Relaxed structures: RhO2

Films of RhO2 with (110) faces were cut to different thicknesses. Each has the bulk's composition, and bare surfaces. The in-plane lattice was held at the bulk's, and all atoms relaxed.

RhO2 (P42/mnm), relaxed in optB88-vdW (SIESTA):
{"group": "P4_2/mnm", "cell": {"a": 4.527, "c": 3.129}, "sites": [["O", "4f", 0.193, 0.807, 0.5], ["Rh", "2a", 0, 0, 0]]}

The (110) surface of RhO2 (P42/mnm), 6.3 Å film, relaxed in r2SCAN (VASP):
12
Lattice="3.092 0 0 0 6.347 0 0 0 18.6091" pbc="T T F"
O 0 0 6.456
Rh 1.546 0 7.649
O 1.546 1.959 7.675
O 1.546 4.388 7.675
Rh 0 3.174 7.826
O 0 0 8.889
O 0 3.174 9.72
Rh 0 0 10.783
O 1.546 1.215 10.934
O 1.546 5.132 10.934
Rh 1.546 3.174 10.96
O 0 3.174 12.153

The (110) surface of RhO2 (P42/mnm), 6.3 Å film, relaxed in PBEsol (VASP):
12
Lattice="3.0795 0 0 0 6.3138 0 0 0 18.6091" pbc="T T F"
O 0 0 6.46
Rh 1.54 0 7.649
O 1.54 1.956 7.659
O 1.54 4.358 7.659
Rh 0 3.157 7.835
O 0 0 8.874
O 0 3.157 9.735
Rh 0 0 10.775
O 1.54 1.201 10.951
Rh 1.54 3.157 10.96
O 1.54 5.113 10.951
O 0 3.157 12.149

The (110) surface of RhO2 (P42/mnm), 6.3 Å film, relaxed in optB88-vdW (SIESTA):
12
Lattice="3.1293 0 0 0 6.4018 0 0 0 18.6091" pbc="T T F"
O 0 0 6.42
Rh 1.565 0 7.631
O 1.565 1.983 7.632
O 1.565 4.418 7.632
Rh 0 3.201 7.806
O 0 0 8.877
O 0 3.201 9.732
Rh 0 0 10.803
O 1.565 1.218 10.977
Rh 1.565 3.201 10.979
O 1.565 5.184 10.977
O 0 3.201 12.189

The (110) surface of RhO2 (P42/mnm), 9.5 Å film, relaxed in r2SCAN (VASP):
18
Lattice="3.092 0 0 0 6.347 0 0 0 21.7744" pbc="T T F"
O 0 0 6.498
O 1.546 1.962 7.632
O 1.546 4.385 7.632
Rh 1.546 0 7.681
Rh 0 3.174 7.769
O 0 0 8.932
O 0 3.174 9.657
Rh 0 0 10.887
O 1.546 1.228 10.887
Rh 1.546 3.174 10.887
O 1.546 5.119 10.887
O 0 3.174 12.118
O 0 0 12.843
Rh 0 3.174 14.006
Rh 1.546 0 14.093
O 1.546 1.962 14.143
O 1.546 4.385 14.143
O 0 0 15.276

The (110) surface of RhO2 (P42/mnm), 9.5 Å film, relaxed in PBEsol (VASP):
18
Lattice="3.0795 0 0 0 6.3138 0 0 0 21.7744" pbc="T T F"
O 0 0 6.515
O 1.54 1.958 7.612
O 1.54 4.356 7.612
Rh 1.54 0 7.692
Rh 0 3.157 7.769
O 0 0 8.936
O 0 3.157 9.661
Rh 0 0 10.887
O 1.54 1.22 10.887
Rh 1.54 3.157 10.887
O 1.54 5.093 10.887
O 0 3.157 12.113
O 0 0 12.838
Rh 0 3.157 14.005
Rh 1.54 0 14.082
O 1.54 1.958 14.162
O 1.54 4.356 14.162
O 0 0 15.259

The (110) surface of RhO2 (P42/mnm), 9.5 Å film, relaxed in optB88-vdW (SIESTA):
18
Lattice="3.1293 0 0 0 6.4018 0 0 0 21.7744" pbc="T T F"
O 0 0 6.451
O 1.565 1.985 7.569
O 1.565 4.417 7.569
Rh 1.565 0 7.651
Rh 0 3.201 7.724
O 0 0 8.912
O 0 3.201 9.644
Rh 0 0 10.887
O 1.565 1.238 10.887
Rh 1.565 3.201 10.887
O 1.565 5.164 10.887
O 0 3.201 12.13
O 0 0 12.863
Rh 1.565 0 14.124
Rh 0 3.201 14.05
O 1.565 1.985 14.206
O 1.565 4.417 14.206
O 0 0 15.323

The (110) surface of RhO2 (P42/mnm), 12.7 Å film, relaxed in r2SCAN (VASP):
24
Lattice="3.092 0 0 0 6.347 0 0 0 24.9398" pbc="T T F"
O 0 0 6.476
Rh 1.546 0 7.662
O 1.546 1.961 7.654
O 1.546 4.386 7.654
Rh 0 3.174 7.794
O 0 0 8.907
O 0 3.174 9.686
Rh 0 0 10.846
O 1.546 1.227 10.859
Rh 1.546 3.174 10.91
O 1.546 5.12 10.859
O 0 3.174 12.143
O 0 0 12.797
Rh 1.546 0 14.03
O 1.546 1.946 14.08
Rh 0 3.174 14.094
O 1.546 4.401 14.08
O 0 0 15.254
O 0 3.174 16.033
Rh 0 0 17.146
O 1.546 1.213 17.286
Rh 1.546 3.174 17.277
O 1.546 5.134 17.286
O 0 3.174 18.463

The (110) surface of RhO2 (P42/mnm), 12.7 Å film, relaxed in PBEsol (VASP):
24
Lattice="3.0795 0 0 0 6.3138 0 0 0 24.9398" pbc="T T F"
O 0 0 6.495
O 1.54 1.958 7.636
O 1.54 4.356 7.636
Rh 1.54 0 7.673
Rh 0 3.157 7.804
O 0 0 8.911
O 0 3.157 9.703
Rh 0 0 10.849
O 1.54 1.22 10.862
Rh 1.54 3.157 10.921
O 1.54 5.094 10.862
O 0 3.157 12.148
O 0 0 12.791
Rh 1.54 0 14.019
O 1.54 1.937 14.077
Rh 0 3.157 14.091
O 1.54 4.377 14.077
O 0 0 15.237
O 0 3.157 16.028
Rh 0 0 17.135
O 1.54 1.199 17.303
Rh 1.54 3.157 17.266
O 1.54 5.115 17.303
O 0 3.157 18.445

The (110) surface of RhO2 (P42/mnm), 12.7 Å film, relaxed in optB88-vdW (SIESTA):
24
Lattice="3.1293 0 0 0 6.4018 0 0 0 24.9398" pbc="T T F"
O 0 0 6.412
Rh 1.565 0 7.612
O 1.565 1.985 7.568
O 1.565 4.417 7.568
Rh 0 3.201 7.737
O 0 0 8.867
O 0 3.201 9.664
Rh 0 0 10.829
O 1.565 1.237 10.841
O 1.565 5.165 10.841
Rh 1.565 3.201 10.9
O 0 3.201 12.142
O 0 0 12.798
Rh 1.565 0 14.039
O 1.565 1.964 14.098
Rh 0 3.201 14.111
O 1.565 4.438 14.098
O 0 0 15.276
O 0 3.201 16.073
Rh 0 0 17.203
Rh 1.565 3.201 17.327
O 1.565 1.216 17.371
O 1.565 5.186 17.371
O 0 3.201 18.528
